Relaxed structures: Si3N4

In Si3N4, one Si atom in 12 was replaced by Ga or In. All runs used one cell of 28 atoms, in which the atoms and the lattice relaxed.

In substituting for Si in Si3N4 (I-43d), 1 in 12, spin-polarized, relaxed in PBE (VASP):
{"group": "P-4", "cell": {"a": 6.554, "c": 6.664}, "sites": [["In", "1c", 0.5, 0.5, 0], ["N", "4h", 0.0397, 0.2784, 0.0902], ["N", "4h", 0.0402, 0.209, 0.6517], ["N", "4h", 0.2198, 0.5304, 0.3968], ["N", "4h", 0.2434, 0.5336, 0.8183], ["Si", "1b", 0, 0, 0.5], ["Si", "2g", 0, 0.5, 0.2414], ["Si", "4h", 0.1081, 0.7504, 0.8668], ["Si", "4h", 0.2448, 0.3745, 0.6144]]}
